Mo4Co3Ni3 (P3m1)

This crystal was built from Mo4Ru3Ni3 (P3m1; itself made from Ru by substitution) by replacing Ru by Co.

How was it computed?
We optimised the atoms and lattice with plane-wave PBEsol in VASP, keeping the symmetry. For comparison we relaxed it with the machine-learned potential MACE-MPA-0.

Computing times, on virtual CPUs of a shared Intel Xeon server
Method | k-points | One run
PBEsol (VASP) | 14×14×2 | 3 min on 12 CPUs
MACE-MPA-0 | n/a | under 1 s on 1 CPU
One run is the wall time to compute the 10-atom cell from scratch, at fixed geometry with those k-points, plus any analysis of its bands, orbitals and charges, which differs between methods.

A machine-learned potential finds that this structure, once disturbed, distorts and gains at least 103 meV per atom. The density of states is a broadened average over interpolated bands, and can be 20% or more from the value at the Fermi level itself. The spins were started parallel, and another order may lie lower.

Where are the atoms?
The crystal is trigonal (P3m1). Its primitive cell in POSCAR format:
Mo4Co3Ni3
1.0
2.6365 0 0
-1.3182 2.2832 0
0 0 20.9634
Ni Mo Co
3 4 3
Direct
0.6667 0.3333 0.241
0 0 0.7685
0 0 0.9507
0.6667 0.3333 0.0521
0.6667 0.3333 0.4295
0 0 0.5489
0.6667 0.3333 0.668
0 0 0.1495
0 0 0.3322
0.6667 0.3333 0.8596

What does the calculation predict?
Property | Method and value
Formation energy (eV/atom) | PBEsol gives 0.232, MACE-MPA-0 gives 0.226
Spin moment per atom (μB) | PBEsol gives 0.49
Volume per atom (Å³) | PBEsol gives 12.62, MACE-MPA-0 gives 13.00
Density of states at E_F (states/eV per atom) | PBEsol gives 1.09

It has no band gap in PBEsol, and the states at the Fermi level are mainly Co d, Ni d and Mo d.

What is known of its stability?
At 0 K, MACE-MPA-0 finds it unstable, with imaginary vibration at the zone centre (down to 37i cm⁻¹). In PBEsol it is unstable against its elements.